Relaxed structures: Sr2Rh4Sn3Sb

In Sr2Rh4Sn3Sb, one Sn atom in 9 (5-fold site) was replaced by Al, Ga or Pb. All runs used one cell of 30 atoms, in which the atoms and the lattice relaxed.

Sr2Rh4Sn3Sb (C222), relaxed in r2SCAN:
{"group": "C222", "cell": {"a": 6.472, "b": 6.476, "c": 10.589}, "sites": [["Rh", "2a", 0, 0, 0], ["Rh", "2b", 0, 0.5, 0], ["Rh", "4k", 0.25, 0.25, 0.6254], ["Sb", "2d", 0, 0, 0.5], ["Sn", "2c", 0, 0.5, 0.5], ["Sn", "4k", 0.25, 0.25, 0.875], ["Sr", "4k", 0.25, 0.25, 0.2463]]}

Sr2Rh4Sn3Sb (C222), relaxed in PBEsol:
{"group": "C222", "cell": {"a": 6.413, "b": 6.419, "c": 10.554}, "sites": [["Rh", "2a", 0, 0, 0], ["Rh", "2b", 0, 0.5, 0], ["Rh", "4k", 0.25, 0.25, 0.6259], ["Sb", "2d", 0, 0, 0.5], ["Sn", "2c", 0, 0.5, 0.5], ["Sn", "4k", 0.25, 0.25, 0.874], ["Sr", "4k", 0.25, 0.25, 0.2459]]}

Sr2Rh4Sn3Sb (started in C222), relaxed in HSE06:
{"group": "P-4m2", "cell": {"a": 4.569, "c": 10.526}, "sites": [["Rh", "1a", 0, 0, 0], ["Rh", "1b", 0.5, 0.5, 0], ["Rh", "2g", 0, 0.5, 0.375], ["Sb", "1d", 0, 0, 0.5], ["Sn", "1c", 0.5, 0.5, 0.5], ["Sn", "2g", 0, 0.5, 0.1242], ["Sr", "2g", 0, 0.5, 0.7525]]}

Al substituting for Sn (5-fold site) in Sr2Rh4Sn3Sb (C222), 1 in 9, relaxed in r2SCAN:
30
Lattice="4.5755 4.5736 0 -4.5812 9.1529 0 0 0 10.4619" pbc="T T T"
Sn -2.274 4.561 1.287
Sn 2.287 4.575 1.27
Sn -2.309 9.167 1.287
Sr -0.001 2.288 2.546
Sr 0.005 6.856 2.55
Sr -0.013 11.446 2.55
Rh -2.275 4.564 3.925
Rh 2.287 4.575 3.917
Rh -2.308 9.164 3.925
Sn -2.292 6.864 5.232
Sb -0.004 9.151 5.225
Sn 2.272 2.294 5.26
Sb 0.005 4.563 5.262
Sb 4.568 4.586 5.262
Sn 2.302 6.856 5.26
Rh -0.001 2.288 6.648
Rh 0 6.865 6.554
Rh -0.008 11.437 6.554
Sr -2.287 4.572 7.912
Sr 2.287 4.575 7.916
Sr -2.296 9.156 7.912
Al -0.001 2.288 9.174
Sn 0.025 6.836 9.191
Sn -0.033 11.466 9.191
Rh -0.005 0.108 10.397
Rh 2.177 2.291 10.395
Rh 0.003 4.468 10.397
Rh 2.396 6.858 10.395
Rh -2.292 6.864 10.456
Rh -0.004 9.151 10.458

Al substituting for Sn (5-fold site) in Sr2Rh4Sn3Sb (C222), 1 in 9, relaxed in PBEsol:
30
Lattice="4.5345 4.5329 0 -4.5438 9.0752 0 0 0 10.4253" pbc="T T T"
Sn -2.255 4.522 1.293
Sn 2.266 4.534 1.278
Sn -2.292 9.089 1.293
Sr -0.002 2.268 2.538
Sr 0.003 6.797 2.535
Sr -0.016 11.347 2.535
Rh -2.258 4.525 3.906
Rh 2.266 4.534 3.901
Rh -2.289 9.086 3.906
Sn 2.254 2.273 5.243
Sb 0.003 4.526 5.244
Sb 4.528 4.543 5.244
Sn -2.273 6.806 5.213
Sn 2.277 6.796 5.243
Sb -0.006 9.072 5.208
Rh -0.004 6.807 6.538
Rh -0.009 11.337 6.538
Rh -0.002 2.268 6.623
Sr -2.269 4.534 7.889
Sr 2.266 4.534 7.89
Sr -2.278 9.077 7.889
Al -0.002 2.268 9.121
Sn 0.026 6.774 9.153
Sn -0.039 11.37 9.153
Rh -0.005 0.11 10.361
Rh 2.155 2.271 10.36
Rh 0.002 4.426 10.361
Rh -2.273 6.806 10.419
Rh 2.376 6.798 10.36
Rh -0.006 9.072 10.421

Al substituting for Sn (5-fold site) in Sr2Rh4Sn3Sb (C222), 1 in 9, relaxed in HSE06:
30
Lattice="4.57 4.567 0 -4.5719 9.1361 0 0 0 10.3886" pbc="T T T"
Sn -2.268 4.553 1.273
Sn 2.285 4.567 1.252
Sn -2.304 9.151 1.273
Sr 0 2.284 2.534
Sr 0.009 6.841 2.547
Sr -0.012 11.43 2.547
Rh -2.272 4.554 3.903
Rh 2.285 4.567 3.892
Rh -2.3 9.149 3.903
Sb -0.007 0.018 5.223
Sn 2.264 2.293 5.223
Sb 0.006 4.55 5.223
Sn 2.305 6.842 5.223
Sn -2.286 6.852 5.195
Sb -0.001 9.135 5.19
Rh 0.004 6.85 6.498
Rh -0.007 11.42 6.498
Rh 0 2.284 6.607
Sr -2.282 4.563 7.845
Sr -2.29 9.141 7.845
Sr 2.285 4.567 7.853
Al 0 2.284 9.132
Sn 0.023 6.829 9.127
Sn -0.026 11.442 9.127
Rh -0.004 0.095 10.323
Rh 2.187 2.286 10.322
Rh 0.003 4.473 10.323
Rh 2.383 6.849 10.322
Rh -2.286 6.852 10.382
Rh -0.001 9.135 10.387

Ga substituting for Sn (5-fold site) in Sr2Rh4Sn3Sb (C222), 1 in 9, relaxed in r2SCAN:
30
Lattice="4.5693 4.5654 0 -4.5753 9.1368 0 0 0 10.4956" pbc="T T T"
Rh -0.004 9.135 0.002
Sn -2.269 4.551 1.294
Sn 2.284 4.566 1.277
Sn -2.308 9.153 1.294
Sr -0.001 2.284 2.563
Sr 0.006 6.842 2.558
Sr -0.014 11.427 2.558
Rh -2.281 4.56 3.935
Rh 2.284 4.566 3.924
Rh -2.297 9.144 3.935
Sb -0.005 0.012 5.266
Sn 2.272 2.289 5.269
Sb 0.003 4.556 5.266
Sn 2.295 6.844 5.269
Sn -2.289 6.852 5.258
Sb -0.004 9.135 5.254
Rh -0.001 2.284 6.646
Rh 0.002 6.847 6.583
Rh -0.01 11.422 6.583
Sr -2.271 4.552 7.944
Sr 2.284 4.566 7.946
Sr -2.306 9.152 7.944
Ga -0.001 2.284 9.175
Sn 0.022 6.827 9.224
Sn -0.031 11.443 9.224
Rh -0.005 0.101 10.435
Rh 2.181 2.287 10.434
Rh 0.003 4.466 10.435
Rh 2.386 6.846 10.434
Rh -2.289 6.852 10.494

Ga substituting for Sn (5-fold site) in Sr2Rh4Sn3Sb (C222), 1 in 9, relaxed in PBEsol:
30
Lattice="4.5277 4.5246 0 -4.5371 9.0586 0 0 0 10.4595" pbc="T T T"
Rh -0.006 9.055 0.002
Sn -2.25 4.512 1.3
Sn 2.262 4.526 1.284
Sn -2.29 9.075 1.3
Sr 0.003 6.784 2.544
Sr -0.016 11.327 2.544
Sr -0.002 2.264 2.557
Rh -2.262 4.523 3.916
Rh 2.262 4.526 3.907
Rh -2.278 9.063 3.916
Sb -0.005 0.009 5.249
Sn 2.254 2.267 5.25
Sb 0.002 4.519 5.249
Sn -2.27 6.793 5.242
Sn 2.271 6.785 5.25
Sb -0.006 9.055 5.237
Rh -0.002 2.264 6.621
Rh 0 6.79 6.569
Rh -0.012 11.321 6.569
Sr -2.252 4.513 7.922
Sr 2.262 4.526 7.92
Sr -2.288 9.073 7.922
Ga -0.002 2.264 9.121
Sn 0.024 6.764 9.186
Sn -0.036 11.347 9.186
Rh -0.006 0.107 10.398
Rh 2.155 2.267 10.397
Rh 0.003 4.421 10.398
Rh 2.369 6.785 10.397
Rh -2.27 6.793 10.458

Ga substituting for Sn (5-fold site) in Sr2Rh4Sn3Sb (C222), 1 in 9, relaxed in HSE06:
30
Lattice="4.5677 4.5618 0 -4.5684 9.1243 0 0 0 10.4167" pbc="T T T"
Rh -2.284 6.843 -0.001
Rh 0 9.124 0.003
Sn -2.266 4.546 1.279
Sn 2.284 4.562 1.259
Sn -2.302 9.141 1.279
Sr 0 2.281 2.547
Sr 0.01 6.832 2.552
Sr -0.011 11.417 2.552
Rh -2.278 4.552 3.911
Rh 2.284 4.562 3.899
Rh -2.29 9.135 3.911
Sb -0.005 0.016 5.223
Sn 2.267 2.289 5.229
Sb 0.004 4.546 5.223
Sn -2.284 6.843 5.216
Sn 2.3 6.835 5.229
Sb 0 9.124 5.214
Rh 0.005 6.837 6.521
Rh -0.006 11.411 6.521
Rh 0 2.281 6.594
Sr -2.268 4.546 7.871
Sr 2.284 4.562 7.879
Sr -2.301 9.141 7.871
Ga 0 2.281 9.136
Sn 0.018 6.826 9.153
Sn -0.019 11.423 9.153
Rh -0.003 0.08 10.361
Rh 2.202 2.284 10.359
Rh 0.003 4.482 10.361
Rh 2.365 6.84 10.359

Pb substituting for Sn (5-fold site) in Sr2Rh4Sn3Sb (C222), 1 in 9, relaxed in r2SCAN:
30
Lattice="4.5838 4.5842 0 -4.59 9.1746 0 0 0 10.6161" pbc="T T T"
Rh -0.005 4.64 0.03
Rh -2.296 6.88 0.004
Rh 2.235 6.882 0.031
Rh -0.004 9.173 0.005
Rh -2.243 11.463 0.031
Rh -0.003 13.705 0.03
Sn 2.291 4.585 1.336
Sn -2.293 9.169 1.333
Sn 2.284 9.176 1.333
Sr -0.001 2.293 2.623
Sr -0.005 6.88 2.615
Sr -0.003 11.465 2.615
Rh 2.291 4.585 3.979
Rh -2.289 9.168 3.978
Rh 2.281 9.177 3.978
Sb -0.006 4.596 5.295
Sn -2.296 6.88 5.308
Sn 2.278 6.881 5.294
Sb -0.004 9.173 5.313
Sn -2.286 11.464 5.294
Sb -0.003 13.749 5.295
Rh -0.001 2.293 6.57
Rh -0.006 6.879 6.637
Rh -0.002 11.466 6.637
Sr 2.291 4.585 7.995
Sr -2.294 9.172 7.997
Sr 2.285 9.173 7.997
Pb -0.001 2.293 9.283
Sn -0.015 6.891 9.279
Sn 0.007 11.454 9.279

Pb substituting for Sn (5-fold site) in Sr2Rh4Sn3Sb (C222), 1 in 9, relaxed in PBEsol:
30
Lattice="4.5417 4.5421 0 -4.5505 9.0929 0 0 0 10.5805" pbc="T T T"
Rh -0.007 4.599 0.03
Rh -2.277 6.819 0.004
Rh 2.213 6.82 0.03
Rh -0.006 9.09 0.004
Rh -2.225 11.36 0.03
Rh -0.005 13.581 0.03
Sn 2.269 4.544 1.342
Sn -2.273 9.086 1.34
Sn 2.261 9.094 1.34
Sr -0.001 2.272 2.607
Sr -0.006 6.818 2.604
Sr -0.006 11.362 2.604
Rh 2.269 4.544 3.959
Rh -2.271 9.086 3.96
Rh 2.259 9.094 3.96
Sb -0.006 4.553 5.277
Sn -2.277 6.819 5.29
Sn 2.258 6.818 5.276
Sb -0.006 9.09 5.295
Sn -2.27 11.362 5.276
Sb -0.006 13.627 5.277
Rh -0.001 2.272 6.561
Rh -0.006 6.816 6.618
Rh -0.006 11.364 6.618
Sr 2.269 4.544 7.973
Sr -2.275 9.09 7.974
Sr 2.263 9.09 7.974
Pb -0.001 2.272 9.245
Sn -0.018 6.83 9.235
Sn 0.006 11.35 9.235

Pb substituting for Sn (5-fold site) in Sr2Rh4Sn3Sb (C222), 1 in 9, relaxed in HSE06:
30
Lattice="4.5754 4.576 0 -4.5772 9.1537 0 0 0 10.5544" pbc="T T T"
Rh -0.003 4.623 0.031
Rh -2.289 6.865 0.003
Rh 2.24 6.867 0.032
Rh -0.001 9.153 0.005
Rh -2.243 11.439 0.032
Rh 0 13.683 0.031
Sn 2.287 4.576 1.322
Sn -2.285 9.149 1.317
Sn 2.283 9.157 1.317
Sr 0 2.288 2.622
Sr -0.004 6.866 2.61
Sr 0.002 11.44 2.61
Rh 2.287 4.576 3.962
Rh -2.28 9.147 3.959
Rh 2.278 9.159 3.959
Sb -0.005 4.588 5.264
Sn -2.289 6.865 5.276
Sn 2.271 6.868 5.263
Sb -0.001 9.153 5.283
Sn -2.274 11.438 5.263
Sb 0.003 13.718 5.264
Rh 0 2.288 6.522
Rh -0.006 6.865 6.597
Rh 0.004 11.441 6.597
Sr 2.287 4.576 7.933
Sr -2.284 9.15 7.939
Sr 2.282 9.156 7.939
Pb 0 2.288 9.229
Sn -0.009 6.874 9.238
Sn 0.007 11.433 9.238
